Ni2Ta4S7O5 (Amm2)

This crystal was built from NiTa2O6 (P42/mnm) by replacing 58.3% of the O by S in an ordered pattern.

We optimised the atoms and lattice with plane-wave r2SCAN in our DFT code, keeping the symmetry. For comparison we relaxed it with PBEsol (our DFT code) and the machine-learned potential MACE-MPA-0.

Computing times, on virtual CPUs of a shared AMD EPYC server
Method | k-points | One run
r2SCAN (our DFT code) | 7×7×4 | 3.1 min on 6 CPUs
PBEsol (our DFT code) | 7×7×4 | 2.4 min on 2 CPUs
MGGAC (VASP) | 7×7×4 | not given
r2SCAN+rVV10 (our DFT code) | 7×7×4 | 3 min on 4 CPUs
HSE12 (our DFT code) | 7×7×4 | 4.2 min on 16 CPUs
HSE06 (our DFT code) | 7×7×4 | 3.1 min on 16 CPUs
HSE06 (VASP) | 4×4×2 | not given
MACE-MPA-0 | n/a | under 1 s on 1 CPU
PBEsol+DMFT (w2dynamics) | 6×6×4 | not given
One run is the wall time to compute the 18-atom cell from scratch, at fixed geometry with those k-points, plus any analysis of its bands, orbitals and charges, which differs between methods. DMFT's k-points and times are for primitive cells, which can have fewer atoms, and one run covers its bands and all the iterations of its loop.

An atom moved by 0.9 Å as the cell relaxed, so its bonds may not be those that it was built with. r2SCAN tends to overstate a metal's moments. The formation energy's elemental references include the S8 molecule. The spins were started parallel, and another order may lie lower.

data_Ni2Ta4S7O5
_symmetry_space_group_name_H-M 'Amm2'
_symmetry_Int_Tables_number 38
_cell_length_a 9.886
_cell_length_b 7.897
_cell_length_c 8.577
_cell_angle_alpha 90
_cell_angle_beta 90
_cell_angle_gamma 90
loop_
_atom_site_label
_atom_site_fract_x
_atom_site_fract_y
_atom_site_fract_z
S1 0 0.2198 0.4408
S2 0.5 0 0.2254
O1 0.5 0 0.8913
S3 0.3292 0.3174 0.0312
O2 0.203 0 0.198
O3 0.1836 0 0.886
Ni1 0 0 0.8921
Ni2 0.5 0 0.4962
Ta1 0.3331 0 0.0087
Ta2 0.1629 0 0.4017

Formation energy (eV/atom): r2SCAN gives −1.504, PBEsol gives −1.342
Spin moment per atom (μB): r2SCAN gives 0.06, PBEsol gives 0.05
Volume per atom (Å³): r2SCAN gives 18.60, PBEsol gives 18.37, MACE-MPA-0 gives 20.07
Bulk modulus (GPa): MACE-MPA-0 gives 44

It has no band gap in r2SCAN, and the states at the Fermi level are mainly Ni d and S p. Dynamical mean-field theory (PBEsol+DMFT in w2dynamics; U = 8.9 eV and J = 0.93 eV on Ni d; a static U of 8 eV on O p and 3 eV on S p) describes the paramagnet at 600 K. Such results depend on U and J, and some true Mott insulators stay metals. The paramagnet is a metal whose carriers scatter off the localised d electrons of Ni, so no mass enhancement is given. It has unscreened d moments of up to 1.6 μB. These are doubtful, since the loop parted the Ni sites' d counts by 0.4 electrons, which may be an artefact of its fixed density.

At 0 K, r2SCAN finds no imaginary vibration at the zone centre, though MACE-MPA-0 finds a vibration that is very soft or unstable.